Relaxed structures: ZnS

In ZnS, one Zn atom in 16 was replaced by Ga, Cd or In. All runs used one cell of 32 atoms, in which the atoms and the lattice relaxed.

Ga substituting for Zn in ZnS (F-43m), 1 in 16, spin-polarized, relaxed in r2SCAN (VASP):
{"group": "I-43m", "cell": {"a": 10.829}, "sites": [["Ga", "2a", 0, 0, 0], ["S", "8c", 0.1315, 0.1315, 0.8685], ["S", "24g", 0.1241, 0.1241, 0.3747], ["Zn", "6b", 0, 0, 0.5], ["Zn", "24g", 0.0005, 0.2519, 0.2519]]}

Ga substituting for Zn in ZnS (F-43m), 1 in 16, spin-polarized, relaxed in PBE (GPAW):
{"group": "I-43m", "cell": {"a": 10.944}, "sites": [["Ga", "2a", 0, 0, 0], ["S", "8c", 0.1314, 0.1314, 0.8686], ["S", "24g", 0.124, 0.124, 0.3746], ["Zn", "6b", 0, 0, 0.5], ["Zn", "24g", 0.0002, 0.2522, 0.2522]]}

Cd substituting for Zn in ZnS (F-43m), 1 in 16, relaxed in r2SCAN (VASP):
{"group": "I-43m", "cell": {"a": 10.835}, "sites": [["Cd", "2a", 0, 0, 0], ["S", "8c", 0.1336, 0.1336, 0.8664], ["S", "24g", 0.1237, 0.1237, 0.3744], ["Zn", "6b", 0, 0, 0.5], ["Zn", "24g", 0.0001, 0.2524, 0.2524]]}

Cd substituting for Zn in ZnS (F-43m), 1 in 16, relaxed in PBE (GPAW):
{"group": "I-43m", "cell": {"a": 10.943}, "sites": [["Cd", "2a", 0, 0, 0], ["S", "8c", 0.133, 0.133, 0.867], ["S", "24g", 0.1238, 0.1238, 0.3744], ["Zn", "6b", 0, 0, 0.5], ["Zn", "24g", 0.0001, 0.2524, 0.7476]]}

In substituting for Zn in ZnS (F-43m), 1 in 16, spin-polarized, relaxed in r2SCAN (VASP):
{"group": "I-43m", "cell": {"a": 10.88}, "sites": [["In", "2a", 0, 0, 0], ["S", "8c", 0.1391, 0.1391, 0.8609], ["S", "24g", 0.1229, 0.1229, 0.3742], ["Zn", "6b", 0, 0, 0.5], ["Zn", "24g", 0.0004, 0.2541, 0.2541]]}

In substituting for Zn in ZnS (F-43m), 1 in 16, spin-polarized, relaxed in PBE (GPAW):
{"group": "I-43m", "cell": {"a": 10.991}, "sites": [["In", "2a", 0, 0, 0], ["S", "8c", 0.1381, 0.1381, 0.8619], ["S", "24g", 0.1231, 0.1231, 0.3742], ["Zn", "6b", 0, 0, 0.5], ["Zn", "24g", 0.0004, 0.2539, 0.2539]]}
